Relaxed structures: InAs

In InAs, one As atom in 16 was replaced by S or Ge. All runs used one cell of 32 atoms, in which the atoms and the lattice relaxed.

S substituting for As in InAs (F-43m), 1 in 16, relaxed in PBEsol (GPAW):
{"group": "I-43m", "cell": {"a": 12.173}, "sites": [["As", "6b", 0, 0, 0.5], ["As", "24g", 0.0015, 0.2492, 0.7508], ["In", "8c", 0.1256, 0.1256, 0.1256], ["In", "24g", 0.124, 0.3745, 0.3745], ["S", "2a", 0, 0, 0]]}

Ge substituting for As in InAs (F-43m), 1 in 16, relaxed in PBEsol (GPAW):
{"group": "I-43m", "cell": {"a": 12.158}, "sites": [["As", "6b", 0, 0, 0.5], ["As", "24g", 0.001, 0.2502, 0.2502], ["Ge", "2a", 0, 0, 0], ["In", "8c", 0.1231, 0.1231, 0.1231], ["In", "24g", 0.1247, 0.1247, 0.6258]]}
